Relaxed structures: TaS2

Biaxial strain was applied to a sheet of TaS2 in its plane. Positive strain is tensile. Only the atoms relaxed in the strained cells.

A sheet of TaS2, +0.8% biaxial strain in its plane, relaxed in LDA (VASP):
3
Lattice="1.6668 2.887 0 -3.3336 0 0 0 0 16.0904" pbc="T T F"
S -1.667 0.962 6.526
Ta 0 0 8.045
S 0 1.925 9.563

A sheet of TaS2, +1.6% biaxial strain in its plane, relaxed in LDA (VASP):
3
Lattice="1.68 2.9099 0 -3.36 0 0 0 0 16.0904" pbc="T T F"
S -1.68 0.97 6.538
Ta 0 0 8.045
S 0 1.94 9.551

A sheet of TaS2, +3.2% biaxial strain in its plane, relaxed in LDA (VASP):
3
Lattice="1.7065 2.9557 0 -3.413 0 0 0 0 16.0904" pbc="T T F"
S -1.706 0.985 6.563
Ta 0 0 8.045
S 0 1.97 9.527
